Computed properties of Hf2ZrTiPd4Ge8 (I4mm)

This crystal was built from HfTiNi2Ge4 (P4mm) by replacing Ni by Pd, then replacing 50% of the Ti by Zr in an ordered pattern.

The geometry is from r2SCAN (our DFT code, 500 eV cutoff) under symmetry constraints. Values from the hybrid HSE06 (our DFT code), PBEsol (our DFT code) and the machine-learned potential SevenNet-0 follow a separate relaxation.

Computing times, on virtual CPUs of a shared AMD EPYC server
Method | k-points | One run
r2SCAN (our DFT code) | 6×6×6 | 3.2 min on 1 CPU
r2SCAN (GPAW) | 6×6×6 | not given
PBEsol (our DFT code) | 6×6×6 | 2.1 min on 1 CPU
r2SCAN+SOC (our DFT code) | 6×6×6 | 2.1 min on 6 CPUs
HSE06 (our DFT code) | 6×6×6 | 94 s on 16 CPUs
SevenNet-0 | n/a | under 1 s on 1 CPU
One run is the wall time to compute the 16-atom cell from scratch, at fixed geometry with those k-points, plus any analysis of its bands, orbitals and charges, which differs between methods.

HSE06 tends to make a metal's bands too wide and its moments too large, so a GGA is often nearer to measurement. The density of states is a broadened average over interpolated bands, and can be 20% or more from the value at the Fermi level itself.

data_Hf2ZrTiPd4Ge8
_symmetry_space_group_name_H-M 'I4mm'
_symmetry_Int_Tables_number 107
_cell_length_a 5.461
_cell_length_b 5.461
_cell_length_c 18.021
_cell_angle_alpha 90
_cell_angle_beta 90
_cell_angle_gamma 90
loop_
_atom_site_label
_atom_site_fract_x
_atom_site_fract_y
_atom_site_fract_z
Zr1 0 0 0.2393
Ti1 0 0 0.7366
Pd1 0.251 0.251 0.3709
Ge1 0 0.5 0.2761
Ge2 0 0 0.4646
Ge3 0 0 0.9675
Ge4 0.254 0.254 0.123
Hf1 0 0.5 0.0043

Property | r2SCAN | HSE06 | PBEsol | SevenNet-0
Formation energy (eV/atom) | −0.518 | −0.591 | −0.601 | −0.600
Volume per atom (Å³) | 16.80 | 16.70 | 16.39 | 17.20
Bulk modulus (GPa) | n/a | n/a | 134 | 126
Density of states within 0.4 eV of E_F (states/eV per atom) | 0.53 | 0.43 | 0.54 | n/a
Shear modulus (GPa) | n/a | n/a | 70 | 34
Debye temperature from elasticity (K) | n/a | n/a | 353 | 250

It has no band gap in r2SCAN. It has none in HSE06 either.

At 0 K, PBEsol finds no imaginary vibration at the zone centre. Its r2SCAN energy of mixing from HfTiPd2Ge4 and HfZrPd2Ge4 in the P4mm structure is +6 meV/atom.